Relaxed structures: TaSe2

Superlattices of TaSe2 and TaS2 were built with (0001) interfaces. Each has n planes of Se and then n of S, and n was varied. Each stands free: its atoms and lattice relaxed, so the two kinds of layer share one in-plane lattice. The two pure crystals are given unstrained, in the same structure.

TaSe2 (R-3m), relaxed in LDA (GPAW):
{"group": "R-3m", "cell": {"a": 3.39, "c": 18.902}, "sites": [["Se", "6c", 0, 0, 0.2455], ["Ta", "3a", 0, 0, 0]]}

TaSeS (R3m), 1 + 1 superlattice, relaxed in r2SCAN+D3(BJ) (VASP):
{"group": "R3m", "cell": {"a": 3.422, "c": 18.66}, "sites": [["S", "3a", 0, 0, 0.2506], ["Se", "3a", 0, 0, 0.7529], ["Ta", "3a", 0, 0, 0.9965]]}

TaSeS (R3m), 1 + 1 superlattice, relaxed in rev-vdW-DF2 (VASP):
{"group": "R3m", "cell": {"a": 3.407, "c": 18.702}, "sites": [["S", "3a", 0, 0, 0.2493], ["Se", "3a", 0, 0, 0.7543], ["Ta", "3a", 0, 0, 0.9964]]}

TaSeS (R3m), 1 + 1 superlattice, relaxed in LDA (GPAW):
{"group": "R3m", "cell": {"a": 3.343, "c": 18.3}, "sites": [["S", "3a", 0, 0, 0.248], ["Se", "3a", 0, 0, 0.7556], ["Ta", "3a", 0, 0, 0.9964]]}

TaSeS (R-3m), 2 + 2 superlattice, relaxed in r2SCAN+D3(BJ) (VASP):
{"group": "R-3m", "cell": {"a": 3.423, "c": 37.379}, "sites": [["S", "6c", 0, 0, 0.1267], ["Se", "6c", 0, 0, 0.3777], ["Ta", "3a", 0, 0, 0], ["Ta", "3b", 0, 0, 0.5]]}

TaSeS (R-3m), 2 + 2 superlattice, relaxed in rev-vdW-DF2 (VASP):
{"group": "R-3m", "cell": {"a": 3.402, "c": 37.504}, "sites": [["S", "6c", 0, 0, 0.126], ["Se", "6c", 0, 0, 0.3785], ["Ta", "3a", 0, 0, 0], ["Ta", "3b", 0, 0, 0.5]]}

TaSeS (P3m1), 3 + 3 superlattice, relaxed in r2SCAN+D3(BJ) (VASP):
{"group": "P3m1", "cell": {"a": 3.423, "c": 18.728}, "sites": [["S", "1a", 0, 0, 0.7431], ["S", "1b", "1/3", "2/3", 0.5837], ["S", "1c", "2/3", "1/3", 0.4222], ["Se", "1a", 0, 0, 0.254], ["Se", "1b", "1/3", "2/3", 0.0853], ["Se", "1c", "2/3", "1/3", 0.9081], ["Ta", "1a", 0, 0, 0.9967], ["Ta", "1b", "1/3", "2/3", 0.3434], ["Ta", "1c", "2/3", "1/3", 0.6634]]}

TaSeS (P3m1), 3 + 3 superlattice, relaxed in rev-vdW-DF2 (VASP):
{"group": "P3m1", "cell": {"a": 3.404, "c": 18.788}, "sites": [["S", "1a", 0, 0, 0.7444], ["S", "1b", "1/3", "2/3", 0.5824], ["S", "1c", "2/3", "1/3", 0.4237], ["Se", "1a", 0, 0, 0.2527], ["Se", "1b", "1/3", "2/3", 0.0869], ["Se", "1c", "2/3", "1/3", 0.9064], ["Ta", "1a", 0, 0, 0.9967], ["Ta", "1b", "1/3", "2/3", 0.3436], ["Ta", "1c", "2/3", "1/3", 0.6633]]}

TaSeS (R-3m), 4 + 4 superlattice, relaxed in r2SCAN+D3(BJ) (VASP):
{"group": "R-3m", "cell": {"a": 3.42, "c": 74.882}, "sites": [["S", "6c", 0, 0, 0.0602], ["S", "6c", 0, 0, 0.3131], ["Se", "6c", 0, 0, 0.1876], ["Se", "6c", 0, 0, 0.4347], ["Ta", "6c", 0, 0, 0.1235], ["Ta", "6c", 0, 0, 0.3735]]}

TaSeS (R-3m), 4 + 4 superlattice, relaxed in rev-vdW-DF2 (VASP):
{"group": "R-3m", "cell": {"a": 3.4, "c": 75.229}, "sites": [["S", "6c", 0, 0, 0.1866], ["S", "6c", 0, 0, 0.4396], ["Se", "6c", 0, 0, 0.0658], ["Se", "6c", 0, 0, 0.3127], ["Ta", "6c", 0, 0, 0.1265], ["Ta", "6c", 0, 0, 0.3765]]}
